Trigonal VSb3Te8 from first principles

This crystal was modelled from VSb3Se8 (R-3m) by replacing Se by Te.

r2SCAN+D3(BJ): meta-GGA DFT (VASP), gave the structure
rev-vdW-DF2: plane-wave DFT (VASP), relaxed for itself
PBEsol+SOC: plane-wave DFT (VASP), at the r2SCAN+D3(BJ) geometry

Computing times, on virtual CPUs of a shared Intel Xeon server
Method | k-points | One run
r2SCAN+D3(BJ) (VASP) | 5×5×5 | not given
rev-vdW-DF2 (VASP) | 5×5×5 | not given
PBEsol+SOC (VASP) | 5×5×5 | not given
r2SCAN+rVV10 (VASP) | 5×5×5 | not given
HSE06+D3(BJ) (VASP) | 3×3×3 | not given
sX-LDA (VASP) | 3×3×3 | not given
PBEsol+DMFT (w2dynamics) | 6×6×6 | 15 min on 8 CPUs
One run is the wall time to compute the 12-atom cell from scratch, at fixed geometry with those k-points, plus any analysis of its bands, orbitals and charges, which differs between methods. DMFT's k-points and times are for primitive cells, which can have fewer atoms, and one run covers its bands and all the iterations of its loop.

r2SCAN+D3(BJ) tends to overstate a metal's moments. The density of states is a broadened average over interpolated bands, and can be 20% or more from the value at the Fermi level itself. The spins were started parallel, and another order may lie lower.

The crystal is trigonal (R-3m). Its primitive cell in POSCAR format:
VSb3Te8
1.0
4.1091 2.3724 6.4122
-4.1091 2.3724 6.4122
0 -4.7448 6.4122
V Te Sb
1 8 3
Direct
0 0 0
0.2371 0.2371 0.2371
0.7629 0.7629 0.7629
0.2392 0.7776 0.2392
0.7608 0.2224 0.7608
0.2392 0.2392 0.7776
0.7608 0.7608 0.2224
0.7776 0.2392 0.2392
0.2224 0.7608 0.7608
0.5 0.5 0
0 0.5 0.5
0.5 0 0.5

Formation energy (eV/atom): r2SCAN+D3(BJ) gives −0.147, rev-vdW-DF2 gives −0.088
Spin moment per atom (μB): r2SCAN+D3(BJ) gives 0.12, rev-vdW-DF2 gives 0.11, PBEsol+SOC gives 0.11
Volume per atom (Å³): r2SCAN+D3(BJ) gives 31.25, rev-vdW-DF2 gives 31.39
Density of states within 0.4 eV of E_F (states/eV per atom): r2SCAN+D3(BJ) gives 0.53, rev-vdW-DF2 gives 0.66, PBEsol+SOC gives 0.63

It has no band gap in r2SCAN+D3(BJ), and the states at the Fermi level are mainly Te p. VdW-DF2 in the program VASP disagrees on the volume per atom, giving 36.48 Å³. Dynamical mean-field theory (PBEsol+DMFT in w2dynamics; U = 4.9 eV and J = 0.64 eV on V d; a static U of 2 eV on Sb p and 2 eV on Te p) describes the paramagnet at 600 K. Such results depend on U and J, and some true Mott insulators stay metals. The paramagnet is a bad metal, in which d electrons of V scatter too strongly to form quasiparticles, so it has no mass enhancement. It has unscreened d moments of up to 1.7 μB.